Relaxed structures: Pd4In3

In Pd4In3, every In atom was replaced by Cd or Tl. Each began in the structure of Pd4In3, and the atoms and the lattice relaxed within its symmetry.

Pd4In3 (R-3), relaxed in BEEF-vdW (VASP):
{"group": "R-3", "cell": {"a": 12.407, "c": 5.719}, "sites": [["In", "18f", 0.0446, 0.2233, 0.7016], ["Pd", "3a", 0, 0, 0], ["Pd", "3b", 0, 0, 0.5], ["Pd", "18f", 0.0489, 0.2535, 0.1906]]}

Pd4In3 (R-3), relaxed in r2SCAN+SOC (our DFT code):
{"group": "R-3", "cell": {"a": 12.165, "c": 5.612}, "sites": [["In", "18f", 0.0449, 0.2238, 0.7003], ["Pd", "3a", 0, 0, 0], ["Pd", "3b", 0, 0, 0.5], ["Pd", "18f", 0.049, 0.2533, 0.1895]]}

Pd4Cd3 (R-3), unstable to distortion according to a learned potential, relaxed in PBEsol (our DFT code):
{"group": "R-3", "cell": {"a": 11.932, "c": 5.526}, "sites": [["Cd", "18f", 0.0467, 0.2342, 0.6731], ["Pd", "3a", 0, 0, 0], ["Pd", "3b", 0, 0, 0.5], ["Pd", "18f", 0.0478, 0.24, 0.1681]]}

Pd4Cd3 (R-3), unstable to distortion according to a learned potential, relaxed in HSE06 (our DFT code):
{"group": "R-3", "cell": {"a": 12.088, "c": 5.584}, "sites": [["Cd", "18f", 0.0467, 0.2327, 0.6771], ["Pd", "3a", 0, 0, 0], ["Pd", "3b", 0, 0, 0.5], ["Pd", "18f", 0.0486, 0.2425, 0.1711]]}

Pd4Tl3 (R-3), relaxed in PBEsol (our DFT code):
{"group": "R-3", "cell": {"a": 12.554, "c": 5.596}, "sites": [["Pd", "3a", 0, 0, 0], ["Pd", "3b", 0, 0, 0.5], ["Pd", "18f", 0.0326, 0.2503, 0.2623], ["Tl", "18f", 0.03, 0.2104, 0.7592]]}

Pd4Tl3 (R-3), relaxed in BEEF-vdW (VASP):
{"group": "R-3", "cell": {"a": 12.981, "c": 5.788}, "sites": [["Pd", "3a", 0, 0, 0], ["Pd", "3b", 0, 0, 0.5], ["Pd", "18f", 0.0299, 0.2482, 0.2715], ["Tl", "18f", 0.0276, 0.2096, 0.7659]]}

Pd4Tl3 (R-3), relaxed in r2SCAN+SOC (our DFT code):
{"group": "R-3", "cell": {"a": 12.675, "c": 5.65}, "sites": [["Pd", "3a", 0, 0, 0], ["Pd", "3b", 0, 0, 0.5], ["Pd", "18f", 0.0241, 0.2447, 0.2711], ["Tl", "18f", 0.0223, 0.2069, 0.7657]]}

Pd4Tl3 (R-3), relaxed in HSE06 (our DFT code):
{"group": "R-3", "cell": {"a": 12.674, "c": 5.653}, "sites": [["Pd", "3a", 0, 0, 0], ["Pd", "3b", 0, 0, 0.5], ["Pd", "18f", 0.028, 0.2461, 0.2702], ["Tl", "18f", 0.0258, 0.2091, 0.765]]}

Pd4Cd3 (R-3), held on the lattice of Pd4In3, relaxed in r2SCAN (our DFT code):
{"group": "R-3", "cell": {"a": 12.167, "c": 5.614}, "sites": [["Cd", "18f", 0.0466, 0.2329, 0.6763], ["Pd", "3a", 0, 0, 0], ["Pd", "3b", 0, 0, 0.5], ["Pd", "18f", 0.0483, 0.2418, 0.1705]]}

Pd4Cd3 (R-3), held on the lattice of Pd4In3, relaxed in PBEsol (our DFT code):
{"group": "R-3", "cell": {"a": 12.091, "c": 5.573}, "sites": [["Cd", "18f", 0.0465, 0.2337, 0.674], ["Pd", "3a", 0, 0, 0], ["Pd", "3b", 0, 0, 0.5], ["Pd", "18f", 0.0479, 0.2402, 0.1688]]}

Pd4Cd3 (R-3), held on the lattice of Pd4In3, relaxed in HSE06 (our DFT code):
{"group": "R-3", "cell": {"a": 12.173, "c": 5.623}, "sites": [["Cd", "18f", 0.0466, 0.2323, 0.6779], ["Pd", "3a", 0, 0, 0], ["Pd", "3b", 0, 0, 0.5], ["Pd", "18f", 0.0487, 0.2429, 0.1716]]}
